Trigonal Sb2Te2ClI from first principles

Sb2Te2ClI was built from Bi2Te2ClI (P3m1; itself made from BiTeCl by substitution) by replacing Bi by Sb.

We optimised the atoms and lattice with plane-wave PBE+D3(BJ) in VASP, keeping the symmetry. We then ran G0W0@PBEsol (VASP) on the result. For comparison we relaxed it with the machine-learned potential PET-OMAD-S+D3(BJ).

Computing times, on virtual CPUs of a shared server
Method | k-points | One run
PBE+D3(BJ) (VASP) | 7×7×2 | not given
GLLB-SC (GPAW) | 7×7×2 | 81 s on 2 CPUs
HSE06 (PySCF) | 4×4×1 | not given
G0W0@PBEsol (VASP) | 3×3×1 | not given
PET-OMAD-S+D3(BJ) | n/a | under 1 s on 1 CPU
One run is the wall time to compute the 6-atom cell from scratch, at fixed geometry with those k-points, plus any analysis of its bands, orbitals and charges, which differs between methods.

The G0W0@PBEsol gap is rough, as its k-mesh is coarse. Spin-orbit coupling is left out of the properties listed below, though the crystal holds I and Te. The formation energy's elemental references include the I2 molecule.

{"space_group": "P3m1 (No. 156)", "abc_angstrom": [4.183, 4.183, 12.996], "angles": [90, 90, 120], "sites": [["Cl", "1a", 0, 0, 0.0031], ["Te", "1c", 0.6667, 0.3333, 0.2615], ["Te", "1b", 0.3333, 0.6667, 0.7897], ["I", "1a", 0, 0, 0.4951], ["Sb", "1b", 0.3333, 0.6667, 0.1288], ["Sb", "1c", 0.6667, 0.3333, 0.6579]]}

Property | PBE+D3(BJ) | G0W0@PBEsol | PET-OMAD-S+D3(BJ)
Band gap (eV) | 0.60 | 0.98 | n/a
Formation energy (eV/atom) | −0.438 | n/a | −0.429
Volume per atom (Å³) | 32.82 | n/a | 30.64
Bulk modulus (GPa) | 24 | n/a | 32
Harmonic-mean electron mass (m_e) | 0.190 | n/a | n/a

In PBE+D3(BJ) the gap is nearly direct.

At 0 K, PBE+D3(BJ) finds a vibration that is very soft or unstable.